TiWAgCu (P4mm)

The starting structure is that of TiCu (P4/nmm), with 1/2 of the Ti replaced by W and 1/2 of the Cu replaced by Ag in one ordered arrangement.

Method
Structure relaxed by PBEsol in the program VASP. Relaxed separately: the machine-learned potential PET-OMat-S.

Computing times, on virtual CPUs of a shared server
Method | k-points | One run
PBEsol (VASP) | 12×12×7 | 67 s on 1 CPU
LAK (VASP) | 12×12×7 | 7.3 min on 1 CPU
PET-OMat-S | n/a | under 1 s on 1 CPU
One run is the wall time to compute the 4-atom cell from scratch, at fixed geometry with those k-points, plus any analysis of its bands, orbitals and charges, which differs between methods.

A machine-learned potential finds that this structure, once disturbed, distorts and gains at least 39 meV per atom. The density of states is a broadened average over interpolated bands, and can be 20% or more from the value at the Fermi level itself. The Fermi velocity is from interpolated bands, which at times puts it 10 to 20% too low.

Structure
The crystal is tetragonal (P4mm). Its primitive cell in extended XYZ format, in Å:
4
Lattice="3.2003 0 0 0 3.2003 0 0 0 5.8431" pbc="T T T"
Ti 1.6 1.6 3.557
Cu 1.6 1.6 0.778
Ag 0 0 5.201
W 0 0 2.15

Properties
Property | PBEsol | PET-OMat-S
Formation energy (eV/atom) | 0.214 | 0.228
Volume per atom (Å³) | 14.96 | 15.56
Density of states at E_F (states/eV per atom) | 0.99 | n/a
Mean Fermi velocity (10⁵ m/s) | 2.7 | n/a

It has no band gap in PBEsol, and the states at the Fermi level are mainly W d and Ti d. The force field EAM has no result, as it relaxes the crystal to another structure.

Stability
At 0 K, PET-OMat-S finds it unstable against strain. In PBEsol it is unstable against its elements.